Relaxed structures: Nb2TiVO8

Films of Nb2TiVO8 were cut with (010) or (100) faces. Each has the bulk's composition, and bare surfaces. Indices refer to the conventional cell of the ordered crystal (Cmmm). The in-plane lattice was held at the bulk's, and all atoms relaxed.

The (010) surface of Nb2TiVO8 (Cmmm), 10.0 Å film, spin-polarized, relaxed in r2SCAN:
36
Lattice="6.0626 0 0 0 6.5811 0 0 0 22.4316" pbc="T T F"
O 1.529 0 6.584
O 4.56 0 6.601
O 3.106 2.025 7.691
O 6.014 2.025 7.691
O 3.106 4.556 7.691
O 6.014 4.556 7.691
Nb 0.018 0 7.756
Nb 3.04 0 7.756
V 1.529 3.291 7.868
Ti 4.56 3.291 8.082
O 1.529 0 9.14
O 4.56 0 9.188
O 1.529 3.291 9.707
O 4.56 3.291 9.857
V 1.529 0 11.216
Ti 4.56 0 11.216
O 3.098 1.316 11.216
O 6.023 1.316 11.216
Nb 0.179 3.291 11.216
Nb 2.88 3.291 11.216
O 3.098 5.266 11.216
O 6.023 5.266 11.216
O 4.56 3.291 12.575
O 1.529 3.291 12.724
O 4.56 0 13.244
O 1.529 0 13.292
Ti 4.56 3.291 14.35
V 1.529 3.291 14.564
Nb 0.018 0 14.676
Nb 3.04 0 14.676
O 3.106 2.025 14.74
O 6.014 2.025 14.74
O 3.106 4.556 14.74
O 6.014 4.556 14.74
O 1.529 0 15.848
O 4.56 0 15.831

The (010) surface of Nb2TiVO8 (Cmmm), 10.0 Å film, spin-polarized, relaxed in PBEsol:
36
Lattice="5.9298 0 0 0 6.5904 0 0 0 22.4316" pbc="T T F"
O 1.496 0 6.576
O 4.461 0 6.583
O 3.009 2.031 7.684
O 5.912 2.031 7.684
O 3.009 4.559 7.684
O 5.912 4.559 7.684
Nb 0.016 0 7.765
Nb 2.975 0 7.765
V 1.496 3.295 7.896
Ti 4.461 3.295 8.068
O 1.496 0 9.184
O 4.461 0 9.194
O 1.496 3.295 9.708
O 4.461 3.295 9.857
V 1.496 0 11.216
Ti 4.461 0 11.216
O 0.001 1.304 11.216
O 2.99 1.304 11.216
Nb 0.154 3.295 11.216
Nb 2.837 3.295 11.216
O 0.001 5.287 11.216
O 2.99 5.287 11.216
O 4.461 3.295 12.574
O 1.496 3.295 12.724
O 1.496 0 13.247
O 4.461 0 13.238
Ti 4.461 3.295 14.364
V 1.496 3.295 14.535
Nb 0.016 0 14.667
Nb 2.975 0 14.667
O 3.009 2.031 14.748
O 5.912 2.031 14.748
O 3.009 4.559 14.748
O 5.912 4.559 14.748
O 4.461 0 15.849
O 1.496 0 15.855

The (100) surface of Nb2TiVO8 (Cmmm), 9.9 Å film, spin-polarized, relaxed in r2SCAN:
36
Lattice="6.0626 0 0 0 6.6798 0 0 0 22.1914" pbc="T T F"
O 0.027 3.34 6.607
O 3.031 3.34 6.607
O 1.529 1.286 7.532
O 4.56 1.27 7.514
O 1.529 5.394 7.532
O 4.56 5.41 7.514
V 1.529 3.34 7.576
Ti 4.56 3.34 7.629
Nb 0.025 0 7.913
Nb 3.033 0 7.913
O 3.071 3.34 9.114
O 6.05 3.34 9.114
O 0.005 0 9.749
O 3.053 0 9.749
V 1.529 0 11.096
Ti 4.56 0 11.096
O 1.529 2.019 11.096
O 4.56 1.959 11.096
Nb 0.035 3.34 11.096
Nb 3.024 3.34 11.096
O 1.529 4.66 11.096
O 4.56 4.721 11.096
O 0.005 0 12.442
O 3.053 0 12.442
O 3.071 3.34 13.077
O 6.05 3.34 13.077
Nb 0.025 0 14.278
Nb 3.033 0 14.278
V 1.529 3.34 14.616
Ti 4.56 3.34 14.563
O 1.529 1.286 14.66
O 4.56 1.27 14.677
O 1.529 5.394 14.66
O 4.56 5.41 14.677
O 0.027 3.34 15.585
O 3.031 3.34 15.585
